Hexagonal CsFeZn3F9 from first principles

The starting structure is that of RbBe3ZnF9 (P-6c2), with Zn replaced by Fe, Be replaced by Zn, and Rb replaced by Cs.

Method
VASP relaxed the atoms and the lattice in PBE+U, with PBE PAW potentials (F, Fe_pv, Zn, Cs_sv), a 520 eV cutoff, Gaussian smearing of 0.05 eV, U = 5.3 eV on Fe d and 4×4×2 k-points along the computed cell's own vectors. r2SCAN was run once at that geometry, with no U, from the same starting spins. The spins are collinear and spin–orbit coupling is left out, so no moment has an orbital part. An atom's moment is the part within a sphere round it, so the atoms' moments needn't add up to the cell's. In a test, such moments on V to Ni lay typically 0.2 to 0.4 μB from measured ordered moments. In a test, a search of spin orders like the one below ended with antiparallel spins for three in four known antiferromagnets, and with parallel ones for seven in eight ferromagnets.

Computing times, on virtual CPUs of a shared Intel Xeon server
Method | k-points | Work | Runs | Total CPU time
PBE+U (VASP) | 4×4×2 | 1 cell of 28 atoms, relaxed | 4 | 3.3 h
r2SCAN (VASP) | 4×4×2 | 1 cell of 28 atoms, fixed geometry | 1 | 2.8 h
A total includes any relaxation, mostly from another method's geometry, and further runs for band edges, spin states, other properties or references, whose cells and meshes can differ.

The PBE+U formation energy is against the pure elements, each relaxed by the same method but with no U on Fe. It includes the fitted corrections of Wang et al. (2021) that the Materials Project uses: −0.462 eV for each F and −2.256 eV for each Fe. In a test on known compounds, such values lay typically 0.05 eV per atom from measured enthalpies, and over 0.18 in one case of ten. It doesn't show whether the crystal is stable against other compounds.

Results
Property | Method and value
Net spin moment of the 28-atom cell | PBE+U gives 8.00 μB, r2SCAN gives 8.01 μB
Formation energy | PBE+U gives −2.644 eV/atom
Volume | PBE+U gives 19.75 Å³ per atom

In PBE+U the state given has parallel spins, and a gap at the computed k-points. Its spins started with sizes of 5 μB on Fe. The crystal was first relaxed from a start with parallel spins, and one other pattern of signs was then tried at that geometry. The first state is the one given. The other had antiparallel spins that cancel, and lay within 1 meV per atom of Fe of it, above or below. So small a difference leaves the true order open. The relaxation kept the symmetry of the atoms and their starting spins. Any distortions of under 0.02 Å were then averaged out.

Structure
The crystal is hexagonal (P-6c2). Its 28-atom cell in JSON:
{"lattice_angstrom": [[7.5611, 0.0, 0.0], [-3.7806, 6.5481, 0.0], [0.0, 0.0, 11.1716]], "species": ["F", "F", "F", "F", "F", "F", "F", "F", "F", "F", "F", "F", "F", "F", "F", "F", "F", "F", "Fe", "Fe", "Zn", "Zn", "Zn", "Zn", "Zn", "Zn", "Cs", "Cs"], "fractional": [[0.429, 0.3155, 0.6059], [0.8865, 0.571, 0.6059], [0.6845, 0.1135, 0.6059], [0.6845, 0.571, 0.3941], [0.6018, 0.8596, 0.25], [0.2578, 0.3982, 0.25], [0.1404, 0.7422, 0.25], [0.1404, 0.3982, 0.75], [0.2578, 0.8596, 0.75], [0.6018, 0.7422, 0.75], [0.6845, 0.571, 0.1059], [0.8865, 0.3155, 0.3941], [0.429, 0.1135, 0.3941], [0.429, 0.1135, 0.1059], [0.8865, 0.3155, 0.1059], [0.429, 0.3155, 0.8941], [0.8865, 0.571, 0.8941], [0.6845, 0.1135, 0.8941], [0.6667, 0.3333, 0.5], [0.6667, 0.3333, 0.0], [0.551, 0.576, 0.25], [0.551, 0.975, 0.75], [0.025, 0.576, 0.75], [0.424, 0.449, 0.75], [0.424, 0.975, 0.25], [0.025, 0.449, 0.25], [0.0, 0.0, 0.5], [0.0, 0.0, 0.0]]}

Spin moments in μB, in the same order of atoms:
PBE+U: 0.02 0.02 0.02 0.02 0.00 0.00 0.00 0.00 0.00 0.00 0.02 0.02 0.02 0.02 0.02 0.02 0.02 0.02 3.79 3.79 0.00 0.00 0.00 0.00 0.00 0.00 0.00 0.00
r2SCAN: 0.03 0.03 0.03 0.03 0.00 0.00 0.00 0.00 0.00 0.00 0.03 0.03 0.03 0.03 0.03 0.03 0.03 0.03 3.71 3.71 0.00 0.00 0.00 0.00 0.00 0.00 0.00 0.00